Relaxed structures: LaCoNi

One point defect at a time was put into LaCoNi: Ni-on-Co antisite; Co interstitial; N interstitial. The perfect cell has 24 atoms. Its lattice was held, and the atoms relaxed.

LaCoNi (P-6m2), relaxed in PBEsol:
{"group": "P-6m2", "cell": {"a": 3.953, "c": 4.01}, "sites": [["Co", "1d", "1/3", "2/3", 0.5], ["La", "1a", 0, 0, 0], ["Ni", "1f", "2/3", "1/3", 0.5]]}

A neutral Ni-on-Co antisite in LaCoNi (P-6m2), 24-atom cell, relaxed in PBEsol:
{"group": "P-6m2", "cell": {"a": 7.906, "c": 8.019}, "sites": [["Co", "1b", 0, 0, 0.5], ["Co", "3j", 0.5006, 0.0011, 0], ["Co", "3k", 0.5001, 0.0002, 0.5], ["La", "2h", "1/3", "2/3", 0.2521], ["La", "6n", 0.3347, 0.1673, 0.2516], ["Ni", "1a", 0, 0, 0], ["Ni", "1e", "2/3", "1/3", 0], ["Ni", "1f", "2/3", "1/3", 0.5], ["Ni", "3j", 0.1681, 0.3361, 0], ["Ni", "3k", 0.1665, 0.3329, 0.5]]}

A neutral Ni-on-Co antisite in LaCoNi (P-6m2), 24-atom cell, relaxed in r2SCAN:
{"group": "P-6m2", "cell": {"a": 7.951, "c": 8.192}, "sites": [["Co", "1b", 0, 0, 0.5], ["Co", "3j", 0.5005, 0.0011, 0], ["Co", "3k", 0.5001, 0.0002, 0.5], ["La", "2h", "1/3", "2/3", 0.2524], ["La", "6n", 0.3347, 0.1673, 0.2518], ["Ni", "1a", 0, 0, 0], ["Ni", "1e", "2/3", "1/3", 0], ["Ni", "1f", "2/3", "1/3", 0.5], ["Ni", "3j", 0.1682, 0.3365, 0], ["Ni", "3k", 0.1664, 0.3329, 0.5]]}

A neutral Co interstitial in LaCoNi (P-6m2), 24-atom cell, spin-polarized, relaxed in PBEsol:
{"group": "Amm2", "cell": {"a": 8.019, "b": 7.906, "c": 13.693}, "sites": [["Co", "2a", 0, 0, 0.7445], ["Co", "4c", 0.2526, 0, 0.6666], ["Co", "4c", 0.2659, 0, 0.1674], ["Co", "8f", 0.2522, 0.249, 0.9195], ["La", "2a", 0, 0, 0.5092], ["La", "2a", 0, 0, 0.9932], ["La", "2b", 0.5, 0, 0.0045], ["La", "2b", 0.5, 0, 0.4993], ["La", "4d", 0, 0.204, 0.2526], ["La", "4e", 0.5, 0.2441, 0.7531], ["Ni", "4c", 0.2487, 0, 0.8356], ["Ni", "4c", 0.2652, 0, 0.3376], ["Ni", "8f", 0.2527, 0.2499, 0.5852]]}

A neutral Co interstitial in LaCoNi (P-6m2), 24-atom cell, spin-polarized, relaxed in r2SCAN (doubtful):
{"group": "Amm2", "cell": {"a": 8.192, "b": 7.951, "c": 13.771}, "sites": [["Co", "2a", 0, 0, 0.7505], ["Co", "4c", 0.2414, 0, 0.6639], ["Co", "4c", 0.2673, 0, 0.1608], ["Co", "8f", 0.2519, 0.2481, 0.9208], ["La", "2a", 0, 0, 0.5097], ["La", "2a", 0, 0, 0.9932], ["La", "2b", 0.5, 0, 0.0052], ["La", "2b", 0.5, 0, 0.4959], ["La", "4d", 0, 0.2042, 0.2518], ["La", "4e", 0.5, 0.2412, 0.7541], ["Ni", "4c", 0.2479, 0, 0.8384], ["Ni", "4c", 0.2638, 0, 0.3373], ["Ni", "8f", 0.2543, 0.2484, 0.5862]]}

A neutral N interstitial in LaCoNi (P-6m2), 24-atom cell, spin-polarized, relaxed in PBEsol:
{"group": "P-6m2", "cell": {"a": 7.906, "c": 8.019}, "sites": [["Co", "2g", 0, 0, 0.223], ["Co", "6n", 0.0008, 0.5004, 0.257], ["La", "1c", "1/3", "2/3", 0], ["La", "1d", "1/3", "2/3", 0.5], ["La", "3j", 0.3525, 0.1763, 0], ["La", "3k", 0.3321, 0.1661, 0.5], ["N", "1a", 0, 0, 0], ["Ni", "2i", "2/3", "1/3", 0.2616], ["Ni", "6n", 0.168, 0.3359, 0.2548]]}

A neutral N interstitial in LaCoNi (P-6m2), 24-atom cell, spin-polarized, relaxed in r2SCAN (doubtful):
{"group": "P-6m2", "cell": {"a": 7.951, "c": 8.192}, "sites": [["Co", "2g", 0, 0, 0.2251], ["Co", "6n", 0.0076, 0.5038, 0.254], ["La", "1c", "1/3", "2/3", 0], ["La", "1d", "1/3", "2/3", 0.5], ["La", "3j", 0.3476, 0.1738, 0], ["La", "3k", 0.3333, 0.1667, 0.5], ["N", "1a", 0, 0, 0], ["Ni", "2i", "2/3", "1/3", 0.2639], ["Ni", "6n", 0.1685, 0.337, 0.2584]]}
